Relaxed structures: Pd3Ni3GeSi5

A uniaxial stress strained Pd3Ni3GeSi5 along [110]. Positive strain is tensile. Indices refer to the conventional cell of the ordered crystal (P4mm). The atoms and the rest of the lattice relaxed, so that the only stress is the imposed one.

Pd3Ni3GeSi5 (P4mm), relaxed in PBEsol:
{"group": "P4mm", "cell": {"a": 3.254, "c": 14.653}, "sites": [["Ge", "1a", 0, 0, 0.7247], ["Ni", "1a", 0, 0, 0.2156], ["Ni", "1b", 0.5, 0.5, 0.1148], ["Ni", "1b", 0.5, 0.5, 0.7826], ["Pd", "1a", 0, 0, 0.5517], ["Pd", "1a", 0, 0, 0.8936], ["Pd", "1b", 0.5, 0.5, 0.4378], ["Si", "1a", 0, 0, 0.0606], ["Si", "1a", 0, 0, 0.3728], ["Si", "1b", 0.5, 0.5, 0.2703], ["Si", "1b", 0.5, 0.5, 0.6185], ["Si", "1b", 0.5, 0.5, 0.957]]}

Pd3Ni3GeSi5 (P4mm), relaxed in r2SCAN+rVV10:
{"group": "P4mm", "cell": {"a": 3.263, "c": 14.619}, "sites": [["Ge", "1a", 0, 0, 0.7247], ["Ni", "1a", 0, 0, 0.2154], ["Ni", "1b", 0.5, 0.5, 0.115], ["Ni", "1b", 0.5, 0.5, 0.7822], ["Pd", "1a", 0, 0, 0.5519], ["Pd", "1a", 0, 0, 0.8938], ["Pd", "1b", 0.5, 0.5, 0.4376], ["Si", "1a", 0, 0, 0.0606], ["Si", "1a", 0, 0, 0.3722], ["Si", "1b", 0.5, 0.5, 0.2703], ["Si", "1b", 0.5, 0.5, 0.6189], ["Si", "1b", 0.5, 0.5, 0.9575]]}

Pd3Ni3GeSi5 (P4mm), relaxed in HSE12s:
{"group": "P4mm", "cell": {"a": 3.247, "c": 14.675}, "sites": [["Ge", "1a", 0, 0, 0.7252], ["Ni", "1a", 0, 0, 0.2155], ["Ni", "1b", 0.5, 0.5, 0.1149], ["Ni", "1b", 0.5, 0.5, 0.7817], ["Pd", "1a", 0, 0, 0.5522], ["Pd", "1a", 0, 0, 0.8943], ["Pd", "1b", 0.5, 0.5, 0.4368], ["Si", "1a", 0, 0, 0.0614], ["Si", "1a", 0, 0, 0.372], ["Si", "1b", 0.5, 0.5, 0.2694], ["Si", "1b", 0.5, 0.5, 0.6187], ["Si", "1b", 0.5, 0.5, 0.9579]]}

Pd3Ni3GeSi5 (P4mm), relaxed in HSE06:
{"group": "P4mm", "cell": {"a": 3.26, "c": 14.667}, "sites": [["Ge", "1a", 0, 0, 0.7249], ["Ni", "1a", 0, 0, 0.2153], ["Ni", "1b", 0.5, 0.5, 0.1151], ["Ni", "1b", 0.5, 0.5, 0.7823], ["Pd", "1a", 0, 0, 0.5521], ["Pd", "1a", 0, 0, 0.8941], ["Pd", "1b", 0.5, 0.5, 0.437], ["Si", "1a", 0, 0, 0.061], ["Si", "1a", 0, 0, 0.3723], ["Si", "1b", 0.5, 0.5, 0.2698], ["Si", "1b", 0.5, 0.5, 0.6186], ["Si", "1b", 0.5, 0.5, 0.9575]]}

Pd3Ni3GeSi5 (P4mm), -1.2% uniaxial strain along [110], relaxed in r2SCAN:
{"group": "Cmm2", "cell": {"a": 4.575, "b": 4.634, "c": 14.708}, "sites": [["Ge", "2a", 0, 0, 0.275], ["Ni", "2a", 0, 0, 0.7846], ["Ni", "2b", 0, 0.5, 0.2182], ["Ni", "2b", 0, 0.5, 0.8851], ["Pd", "2a", 0, 0, 0.1056], ["Pd", "2a", 0, 0, 0.4477], ["Pd", "2b", 0, 0.5, 0.5632], ["Si", "2a", 0, 0, 0.6284], ["Si", "2a", 0, 0, 0.9392], ["Si", "2b", 0, 0.5, 0.0419], ["Si", "2b", 0, 0.5, 0.3809], ["Si", "2b", 0, 0.5, 0.7301]]}

Pd3Ni3GeSi5 (P4mm), -1.2% uniaxial strain along [110], relaxed in PBEsol:
{"group": "Cmm2", "cell": {"a": 4.546, "b": 4.605, "c": 14.72}, "sites": [["Ge", "2a", 0, 0, 0.2752], ["Ni", "2a", 0, 0, 0.7846], ["Ni", "2b", 0, 0.5, 0.2175], ["Ni", "2b", 0, 0.5, 0.8851], ["Pd", "2a", 0, 0, 0.1063], ["Pd", "2a", 0, 0, 0.448], ["Pd", "2b", 0, 0.5, 0.5626], ["Si", "2a", 0, 0, 0.6278], ["Si", "2a", 0, 0, 0.9393], ["Si", "2b", 0, 0.5, 0.0424], ["Si", "2b", 0, 0.5, 0.3812], ["Si", "2b", 0, 0.5, 0.7299]]}

Pd3Ni3GeSi5 (P4mm), -1.2% uniaxial strain along [110], relaxed in r2SCAN+rVV10:
{"group": "Cmm2", "cell": {"a": 4.56, "b": 4.618, "c": 14.682}, "sites": [["Ge", "2a", 0, 0, 0.2752], ["Ni", "2a", 0, 0, 0.7848], ["Ni", "2b", 0, 0.5, 0.2179], ["Ni", "2b", 0, 0.5, 0.885], ["Pd", "2a", 0, 0, 0.1061], ["Pd", "2a", 0, 0, 0.4478], ["Pd", "2b", 0, 0.5, 0.5628], ["Si", "2a", 0, 0, 0.6284], ["Si", "2a", 0, 0, 0.9393], ["Si", "2b", 0, 0.5, 0.0419], ["Si", "2b", 0, 0.5, 0.3808], ["Si", "2b", 0, 0.5, 0.7299]]}

Pd3Ni3GeSi5 (P4mm), -1.2% uniaxial strain along [110], relaxed in HSE12s:
{"group": "Cmm2", "cell": {"a": 4.537, "b": 4.595, "c": 14.741}, "sites": [["Ge", "2a", 0, 0, 0.2746], ["Ni", "2a", 0, 0, 0.7846], ["Ni", "2b", 0, 0.5, 0.2184], ["Ni", "2b", 0, 0.5, 0.8851], ["Pd", "2a", 0, 0, 0.1057], ["Pd", "2a", 0, 0, 0.4475], ["Pd", "2b", 0, 0.5, 0.5636], ["Si", "2a", 0, 0, 0.6285], ["Si", "2a", 0, 0, 0.9385], ["Si", "2b", 0, 0.5, 0.0416], ["Si", "2b", 0, 0.5, 0.3809], ["Si", "2b", 0, 0.5, 0.7308]]}

Pd3Ni3GeSi5 (P4mm), -1.2% uniaxial strain along [110], relaxed in HSE06:
{"group": "Cmm2", "cell": {"a": 4.554, "b": 4.612, "c": 14.737}, "sites": [["Ge", "2a", 0, 0, 0.2749], ["Ni", "2a", 0, 0, 0.7848], ["Ni", "2b", 0, 0.5, 0.2179], ["Ni", "2b", 0, 0.5, 0.885], ["Pd", "2a", 0, 0, 0.1058], ["Pd", "2a", 0, 0, 0.4476], ["Pd", "2b", 0, 0.5, 0.5634], ["Si", "2a", 0, 0, 0.6282], ["Si", "2a", 0, 0, 0.9389], ["Si", "2b", 0, 0.5, 0.0419], ["Si", "2b", 0, 0.5, 0.3811], ["Si", "2b", 0, 0.5, 0.7304]]}

Pd3Ni3GeSi5 (P4mm), -2.4% uniaxial strain along [110], relaxed in r2SCAN:
{"group": "Cmm2", "cell": {"a": 4.52, "b": 4.637, "c": 14.785}, "sites": [["Ge", "2a", 0, 0, 0.2748], ["Ni", "2a", 0, 0, 0.7848], ["Ni", "2b", 0, 0.5, 0.2184], ["Ni", "2b", 0, 0.5, 0.8851], ["Pd", "2a", 0, 0, 0.1055], ["Pd", "2a", 0, 0, 0.4474], ["Pd", "2b", 0, 0.5, 0.5637], ["Si", "2a", 0, 0, 0.6291], ["Si", "2a", 0, 0, 0.9391], ["Si", "2b", 0, 0.5, 0.0412], ["Si", "2b", 0, 0.5, 0.3805], ["Si", "2b", 0, 0.5, 0.7303]]}

Pd3Ni3GeSi5 (P4mm), -2.4% uniaxial strain along [110], relaxed in PBEsol:
{"group": "Cmm2", "cell": {"a": 4.491, "b": 4.604, "c": 14.811}, "sites": [["Ge", "2a", 0, 0, 0.2749], ["Ni", "2a", 0, 0, 0.7847], ["Ni", "2b", 0, 0.5, 0.2177], ["Ni", "2b", 0, 0.5, 0.8851], ["Pd", "2a", 0, 0, 0.1061], ["Pd", "2a", 0, 0, 0.4477], ["Pd", "2b", 0, 0.5, 0.5632], ["Si", "2a", 0, 0, 0.6286], ["Si", "2a", 0, 0, 0.9392], ["Si", "2b", 0, 0.5, 0.0417], ["Si", "2b", 0, 0.5, 0.3808], ["Si", "2b", 0, 0.5, 0.7302]]}

Pd3Ni3GeSi5 (P4mm), -2.4% uniaxial strain along [110], relaxed in r2SCAN+rVV10:
{"group": "Cmm2", "cell": {"a": 4.504, "b": 4.619, "c": 14.759}, "sites": [["Ge", "2a", 0, 0, 0.275], ["Ni", "2a", 0, 0, 0.7849], ["Ni", "2b", 0, 0.5, 0.2181], ["Ni", "2b", 0, 0.5, 0.885], ["Pd", "2a", 0, 0, 0.1059], ["Pd", "2a", 0, 0, 0.4475], ["Pd", "2b", 0, 0.5, 0.5633], ["Si", "2a", 0, 0, 0.6291], ["Si", "2a", 0, 0, 0.9393], ["Si", "2b", 0, 0.5, 0.0413], ["Si", "2b", 0, 0.5, 0.3804], ["Si", "2b", 0, 0.5, 0.7302]]}

Pd3Ni3GeSi5 (P4mm), -2.4% uniaxial strain along [110], relaxed in HSE12s:
{"group": "Cmm2", "cell": {"a": 4.482, "b": 4.597, "c": 14.82}, "sites": [["Ge", "2a", 0, 0, 0.2744], ["Ni", "2a", 0, 0, 0.7848], ["Ni", "2b", 0, 0.5, 0.2185], ["Ni", "2b", 0, 0.5, 0.8851], ["Pd", "2a", 0, 0, 0.1056], ["Pd", "2a", 0, 0, 0.4472], ["Pd", "2b", 0, 0.5, 0.5641], ["Si", "2a", 0, 0, 0.6293], ["Si", "2a", 0, 0, 0.9385], ["Si", "2b", 0, 0.5, 0.0408], ["Si", "2b", 0, 0.5, 0.3805], ["Si", "2b", 0, 0.5, 0.7311]]}

Pd3Ni3GeSi5 (P4mm), -2.4% uniaxial strain along [110], relaxed in HSE06:
{"group": "Cmm2", "cell": {"a": 4.499, "b": 4.613, "c": 14.818}, "sites": [["Ge", "2a", 0, 0, 0.2747], ["Ni", "2a", 0, 0, 0.7849], ["Ni", "2b", 0, 0.5, 0.2181], ["Ni", "2b", 0, 0.5, 0.885], ["Pd", "2a", 0, 0, 0.1056], ["Pd", "2a", 0, 0, 0.4473], ["Pd", "2b", 0, 0.5, 0.5639], ["Si", "2a", 0, 0, 0.6289], ["Si", "2a", 0, 0, 0.9388], ["Si", "2b", 0, 0.5, 0.0413], ["Si", "2b", 0, 0.5, 0.3807], ["Si", "2b", 0, 0.5, 0.7307]]}

Pd3Ni3GeSi5 (P4mm), -3.6% uniaxial strain along [110], relaxed in r2SCAN:
{"group": "Cmm2", "cell": {"a": 4.464, "b": 4.637, "c": 14.879}, "sites": [["Ge", "2a", 0, 0, 0.2746], ["Ni", "2a", 0, 0, 0.785], ["Ni", "2b", 0, 0.5, 0.2186], ["Ni", "2b", 0, 0.5, 0.8851], ["Pd", "2a", 0, 0, 0.1053], ["Pd", "2a", 0, 0, 0.447], ["Pd", "2b", 0, 0.5, 0.5643], ["Si", "2a", 0, 0, 0.63], ["Si", "2a", 0, 0, 0.939], ["Si", "2b", 0, 0.5, 0.0404], ["Si", "2b", 0, 0.5, 0.38], ["Si", "2b", 0, 0.5, 0.7306]]}

Pd3Ni3GeSi5 (P4mm), -3.6% uniaxial strain along [110], relaxed in PBEsol:
{"group": "Cmm2", "cell": {"a": 4.436, "b": 4.6, "c": 14.925}, "sites": [["Ge", "2a", 0, 0, 0.2746], ["Ni", "2a", 0, 0, 0.785], ["Ni", "2b", 0, 0.5, 0.2178], ["Ni", "2b", 0, 0.5, 0.8851], ["Pd", "2a", 0, 0, 0.1058], ["Pd", "2a", 0, 0, 0.4474], ["Pd", "2b", 0, 0.5, 0.564], ["Si", "2a", 0, 0, 0.6295], ["Si", "2a", 0, 0, 0.9391], ["Si", "2b", 0, 0.5, 0.0409], ["Si", "2b", 0, 0.5, 0.3803], ["Si", "2b", 0, 0.5, 0.7306]]}

Pd3Ni3GeSi5 (P4mm), -3.6% uniaxial strain along [110], relaxed in r2SCAN+rVV10:
{"group": "Cmm2", "cell": {"a": 4.449, "b": 4.618, "c": 14.855}, "sites": [["Ge", "2a", 0, 0, 0.2748], ["Ni", "2a", 0, 0, 0.7851], ["Ni", "2b", 0, 0.5, 0.2183], ["Ni", "2b", 0, 0.5, 0.885], ["Pd", "2a", 0, 0, 0.1058], ["Pd", "2a", 0, 0, 0.4472], ["Pd", "2b", 0, 0.5, 0.5639], ["Si", "2a", 0, 0, 0.6299], ["Si", "2a", 0, 0, 0.9392], ["Si", "2b", 0, 0.5, 0.0405], ["Si", "2b", 0, 0.5, 0.3799], ["Si", "2b", 0, 0.5, 0.7305]]}

Pd3Ni3GeSi5 (P4mm), -3.6% uniaxial strain along [110], relaxed in HSE12s:
{"group": "Cmm2", "cell": {"a": 4.427, "b": 4.598, "c": 14.923}, "sites": [["Ge", "2a", 0, 0, 0.2741], ["Ni", "2a", 0, 0, 0.7851], ["Ni", "2b", 0, 0.5, 0.2187], ["Ni", "2b", 0, 0.5, 0.8851], ["Pd", "2a", 0, 0, 0.1053], ["Pd", "2a", 0, 0, 0.4468], ["Pd", "2b", 0, 0.5, 0.5648], ["Si", "2a", 0, 0, 0.6304], ["Si", "2a", 0, 0, 0.9383], ["Si", "2b", 0, 0.5, 0.0399], ["Si", "2b", 0, 0.5, 0.38], ["Si", "2b", 0, 0.5, 0.7315]]}

Pd3Ni3GeSi5 (P4mm), -3.6% uniaxial strain along [110], relaxed in HSE06:
{"group": "Cmm2", "cell": {"a": 4.444, "b": 4.613, "c": 14.92}, "sites": [["Ge", "2a", 0, 0, 0.2743], ["Ni", "2a", 0, 0, 0.7851], ["Ni", "2b", 0, 0.5, 0.2183], ["Ni", "2b", 0, 0.5, 0.885], ["Pd", "2a", 0, 0, 0.1054], ["Pd", "2a", 0, 0, 0.4469], ["Pd", "2b", 0, 0.5, 0.5646], ["Si", "2a", 0, 0, 0.6298], ["Si", "2a", 0, 0, 0.9387], ["Si", "2b", 0, 0.5, 0.0405], ["Si", "2b", 0, 0.5, 0.3802], ["Si", "2b", 0, 0.5, 0.7311]]}

Pd3Ni3GeSi5 (P4mm), -3.6% uniaxial strain along [110], other dimensions held, relaxed in r2SCAN:
{"group": "Cmm2", "cell": {"a": 4.464, "b": 4.631, "c": 14.645}, "sites": [["Ge", "2a", 0, 0, 0.2754], ["Ni", "2a", 0, 0, 0.7851], ["Ni", "2b", 0, 0.5, 0.2176], ["Ni", "2b", 0, 0.5, 0.8849], ["Pd", "2a", 0, 0, 0.1063], ["Pd", "2a", 0, 0, 0.4477], ["Pd", "2b", 0, 0.5, 0.5629], ["Si", "2a", 0, 0, 0.6292], ["Si", "2a", 0, 0, 0.9396], ["Si", "2b", 0, 0.5, 0.0413], ["Si", "2b", 0, 0.5, 0.38], ["Si", "2b", 0, 0.5, 0.7299]]}

Pd3Ni3GeSi5 (P4mm), -3.6% uniaxial strain along [110], other dimensions held, relaxed in PBEsol:
{"group": "Cmm2", "cell": {"a": 4.436, "b": 4.602, "c": 14.653}, "sites": [["Ge", "2a", 0, 0, 0.2755], ["Ni", "2a", 0, 0, 0.7851], ["Ni", "2b", 0, 0.5, 0.217], ["Ni", "2b", 0, 0.5, 0.8849], ["Pd", "2a", 0, 0, 0.1068], ["Pd", "2a", 0, 0, 0.4481], ["Pd", "2b", 0, 0.5, 0.5624], ["Si", "2a", 0, 0, 0.6287], ["Si", "2a", 0, 0, 0.9397], ["Si", "2b", 0, 0.5, 0.0418], ["Si", "2b", 0, 0.5, 0.3803], ["Si", "2b", 0, 0.5, 0.7298]]}

Pd3Ni3GeSi5 (P4mm), -3.6% uniaxial strain along [110], other dimensions held, relaxed in r2SCAN+rVV10:
{"group": "Cmm2", "cell": {"a": 4.449, "b": 4.615, "c": 14.617}, "sites": [["Ge", "2a", 0, 0, 0.2755], ["Ni", "2a", 0, 0, 0.7853], ["Ni", "2b", 0, 0.5, 0.2174], ["Ni", "2b", 0, 0.5, 0.8848], ["Pd", "2a", 0, 0, 0.1067], ["Pd", "2a", 0, 0, 0.4479], ["Pd", "2b", 0, 0.5, 0.5625], ["Si", "2a", 0, 0, 0.6292], ["Si", "2a", 0, 0, 0.9398], ["Si", "2b", 0, 0.5, 0.0413], ["Si", "2b", 0, 0.5, 0.3799], ["Si", "2b", 0, 0.5, 0.7298]]}

Pd3Ni3GeSi5 (P4mm), -3.6% uniaxial strain along [110], other dimensions held, relaxed in HSE12s:
{"group": "Cmm2", "cell": {"a": 4.427, "b": 4.592, "c": 14.675}, "sites": [["Ge", "2a", 0, 0, 0.2749], ["Ni", "2a", 0, 0, 0.7852], ["Ni", "2b", 0, 0.5, 0.2177], ["Ni", "2b", 0, 0.5, 0.8849], ["Pd", "2a", 0, 0, 0.1063], ["Pd", "2a", 0, 0, 0.4476], ["Pd", "2b", 0, 0.5, 0.5633], ["Si", "2a", 0, 0, 0.6294], ["Si", "2a", 0, 0, 0.939], ["Si", "2b", 0, 0.5, 0.0409], ["Si", "2b", 0, 0.5, 0.3801], ["Si", "2b", 0, 0.5, 0.7307]]}

Pd3Ni3GeSi5 (P4mm), -3.6% uniaxial strain along [110], other dimensions held, relaxed in HSE06:
{"group": "Cmm2", "cell": {"a": 4.444, "b": 4.61, "c": 14.667}, "sites": [["Ge", "2a", 0, 0, 0.2751], ["Ni", "2a", 0, 0, 0.7852], ["Ni", "2b", 0, 0.5, 0.2175], ["Ni", "2b", 0, 0.5, 0.8848], ["Pd", "2a", 0, 0, 0.1064], ["Pd", "2a", 0, 0, 0.4477], ["Pd", "2b", 0, 0.5, 0.5631], ["Si", "2a", 0, 0, 0.6289], ["Si", "2a", 0, 0, 0.9393], ["Si", "2b", 0, 0.5, 0.0414], ["Si", "2b", 0, 0.5, 0.3803], ["Si", "2b", 0, 0.5, 0.7303]]}
